Relaxed structures: HgGaAlTe4

In HgGaAlTe4, one Hg atom in 5 was replaced by Ag or In. All runs used one cell of 35 atoms, in which the atoms and the lattice relaxed.

Ag substituting for Hg in HgGaAlTe4 (I-4), 1 in 5, relaxed in r2SCAN:
{"group": "I-4", "cell": {"a": 13.891, "c": 11.849}, "sites": [["Ag", "2a", 0, 0, 0], ["Al", "2b", 0, 0, 0.5], ["Al", "8g", 0.1009, 0.6992, 0.0003], ["Ga", "2d", 0, 0.5, 0.75], ["Ga", "8g", 0.0981, 0.2004, 0.2471], ["Hg", "8g", 0.1004, 0.7015, 0.5013], ["Te", "8g", 0.0419, 0.8579, 0.6389], ["Te", "8g", 0.0431, 0.3415, 0.8627], ["Te", "8g", 0.0554, 0.358, 0.3629], ["Te", "8g", 0.057, 0.8445, 0.1308], ["Te", "8g", 0.2406, 0.256, 0.6386]]}

Ag substituting for Hg in HgGaAlTe4 (I-4), 1 in 5, relaxed in PBEsol:
{"group": "I-4", "cell": {"a": 13.583, "c": 11.829}, "sites": [["Ag", "2a", 0, 0, 0], ["Al", "2b", 0, 0, 0.5], ["Al", "8g", 0.1005, 0.7009, 0.0006], ["Ga", "2d", 0, 0.5, 0.75], ["Ga", "8g", 0.098, 0.2001, 0.2478], ["Hg", "8g", 0.1002, 0.701, 0.5004], ["Te", "8g", 0.0372, 0.855, 0.6409], ["Te", "8g", 0.0458, 0.3368, 0.8603], ["Te", "8g", 0.0539, 0.3628, 0.3605], ["Te", "8g", 0.0613, 0.8487, 0.1346], ["Te", "8g", 0.2364, 0.2539, 0.641]]}

In substituting for Hg in HgGaAlTe4 (I-4), 1 in 5, relaxed in r2SCAN:
{"group": "I-4", "cell": {"a": 14.008, "c": 11.867}, "sites": [["Al", "2b", 0, 0, 0.5], ["Al", "8g", 0.0998, 0.698, 0.9983], ["Ga", "2d", 0, 0.5, 0.75], ["Ga", "8g", 0.1015, 0.201, 0.252], ["Hg", "8g", 0.1, 0.7, 0.4995], ["In", "2a", 0, 0, 0], ["Te", "8g", 0.0427, 0.8579, 0.6371], ["Te", "8g", 0.043, 0.3425, 0.8621], ["Te", "8g", 0.0573, 0.3583, 0.3633], ["Te", "8g", 0.0583, 0.8376, 0.1398], ["Te", "8g", 0.2419, 0.2577, 0.6374]]}

In substituting for Hg in HgGaAlTe4 (I-4), 1 in 5, relaxed in PBEsol:
{"group": "I-4", "cell": {"a": 13.668, "c": 11.876}, "sites": [["Al", "2b", 0, 0, 0.5], ["Al", "8g", 0.1005, 0.6983, 0.9978], ["Ga", "2d", 0, 0.5, 0.75], ["Ga", "8g", 0.1023, 0.2005, 0.2523], ["Hg", "8g", 0.0995, 0.6994, 0.4998], ["In", "2a", 0, 0, 0], ["Te", "8g", 0.0372, 0.855, 0.6396], ["Te", "8g", 0.0453, 0.3376, 0.8594], ["Te", "8g", 0.0555, 0.363, 0.3599], ["Te", "8g", 0.0627, 0.8414, 0.1419], ["Te", "8g", 0.2369, 0.2541, 0.6404]]}
